Cu3Zn2O5 (R-3m)

This crystal was built from Mg3Zn2O5 (R-3m; itself made from MgO by substitution) by replacing Mg by Cu.

The geometry is from PBEsol (our DFT code, 420 eV cutoff) under symmetry constraints. Values from the machine-learned potential MACE-MPA-0 follow a separate relaxation.

Computing times, on virtual CPUs of a shared Intel Xeon (Granite Rapids) server
Method | k-points | One run
PBEsol (our DFT code) | 12×12×12 | 2.3 min on 4 CPUs
MACE-MPA-0 | n/a | under 1 s on 1 CPU
One run is the wall time to compute the 10-atom cell from scratch, at fixed geometry with those k-points, plus any analysis of its bands, orbitals and charges, which differs between methods.

A machine-learned potential finds that this structure, once disturbed, distorts and gains at least 105 meV per atom. The density of states is a broadened average over interpolated bands, and can be 20% or more from the value at the Fermi level itself. PBEsol often misses the gap of magnetic compounds like this one. Bulk Cu3Zn2O5 was computed with parallel spins. At its relaxed geometry under PBEsol, the lower of two antiparallel starts ends within 15 meV per magnetic atom, so the true order is left open.

Method | Formation energy (eV/atom) | Spin moment per atom (μB) | Volume per atom (Å³) | Density of states at E_F (states/eV per atom)
PBEsol | −0.769 | 0.04 | 9.38 | 0.59
MACE-MPA-0 | −0.856 | n/a | 9.88 | n/a

It has no band gap in PBEsol. Local-orbital LDA in the program SIESTA disagrees on the density of states at E_F, giving 0.78 states/eV per atom.

At 0 K, MACE-MPA-0 finds it unstable, with imaginary vibration at the zone centre (down to 160i cm⁻¹).

data_Cu3Zn2O5
_symmetry_space_group_name_H-M 'R-3m'
_symmetry_Int_Tables_number 166
_cell_length_a 2.985
_cell_length_b 2.985
_cell_length_c 36.462
_cell_angle_alpha 90
_cell_angle_beta 90
_cell_angle_gamma 120
loop_
_atom_site_label
_atom_site_fract_x
_atom_site_fract_y
_atom_site_fract_z
O1 0 0 0.2996
O2 0 0 0.1007
O3 0 0 0.5
Cu1 0 0 0
Cu2 0 0 0.1992
Zn1 0 0 0.4004